Crystal record: MoPt2Ag (P4/mmm)

The starting structure is a calculated one from the Alexandria database (agm003167941).

How was it computed?
We optimised the atoms and lattice with plane-wave PBEsol in our DFT code, keeping the symmetry.

Computing times, on virtual CPUs of a shared AMD EPYC server
Method | k-points | One run
PBEsol (our DFT code) | 14×14×5 | 20 s on 1 CPU
r2SCAN (our DFT code) | 14×14×5 | 43 s on 1 CPU
MS-B86bl (VASP) | 14×14×5 | not given
HSE06 (our DFT code) | 11×11×4 | 32 s on 4 CPUs
HISS+SOC (our DFT code) | 11×11×4 | 80 s on 12 CPUs
RPA@r2SCAN (VASP) | n/a | not given
PBEsol+DMFT (w2dynamics) | 20×20×8 | not given
One run is the wall time to compute the 4-atom cell from scratch, at fixed geometry with those k-points, plus any analysis of its bands, orbitals and charges, which differs between methods. The RPA's time for a cell covers about twenty starts of its program, on the primitive cell and several k-meshes, which count as one run. DMFT's k-points and times are for primitive cells, which can have fewer atoms, and one run covers its bands and all the iterations of its loop.

The plasma energy is the unscreened one, from the bands' slopes on the Fermi surface, which was sampled on a fine grid of its own, and not on the k-mesh. It is not the plasmon's energy, which is shifted by transitions between bands. Among metals that have been measured, Drude fits to optical data mostly come within 10% of such values for simple and noble metals. They are up to about 40% lower for transition metals and their compounds, and lower still for strongly correlated ones. The mean over directions is a root mean square. Spin-orbit coupling can matter with Pt: in tests on metals with 5d elements, it lowered the plasma energy by 5% typically and 17% at most. The product ρλ of resistivity and mean free path follows from the Fermi surface alone, which was sampled on a fine grid of its own, and not on the k-mesh. It assumes one mean free path λ for all electrons, and gives neither ρ nor λ by itself. The smaller it is, the less resistivity a thin film's or wire's surfaces add. As a guide to real films it is rough: among metals that have been measured, fits to resistivity against thickness match it for some, and are larger for most, at times tenfold. The mean over directions is a harmonic one. Spin-orbit coupling can matter with Pt: in tests on W and Pt, it raised ρλ by 10 to 25%.

Where are the atoms?
The crystal is tetragonal (P4/mmm). Its primitive cell in JSON:
{"lattice_angstrom": [[2.7807, 0.0, 0.0], [0.0, 2.7807, 0.0], [0.0, 0.0, 7.9294]], "species": ["Mo", "Ag", "Pt", "Pt"], "fractional": [[0.0, 0.0, 0.0], [0.0, 0.0, 0.5], [0.5, 0.5, 0.2345], [0.5, 0.5, 0.7655]]}

What does the calculation predict?
Formation energy (eV/atom): PBEsol gives −0.248
Volume per atom (Å³): PBEsol gives 15.33
Drude plasma energy (mean over directions), in eV: PBEsol gives 5.84
Resistivity times mean free path, ρλ (mean over directions), in 10⁻¹⁶ Ω m²: PBEsol gives 9.41

It has no band gap in PBEsol, and the states at the Fermi level are mainly Mo d and Pt d. It has none in HSE06 or HISS+SOC either. Dynamical mean-field theory (PBEsol+DMFT in w2dynamics; U = 3.2 eV and J = 0.53 eV on Mo d) describes the paramagnet at 600 K. Such results depend on U and J. The paramagnet is a Fermi liquid. It has a mass enhancement of 1.1 and no large unscreened d moment.

What is known of its stability?
At 0 K, PBEsol finds an imaginary vibration in a supercell of 288 atoms, which may only come from too few k-points, though PBEsol in the program VASP finds no imaginary vibration at the zone centre. The RPA's numerical error is about 5 meV per atom in a crystal with a clear gap and 15 in one without, or at times three times that, so it doesn't resolve smaller differences. In RPA@r2SCAN (VASP), at the PBEsol geometry and so with some strain energy, this crystal's formation energy from the elements is −0.226 eV/atom.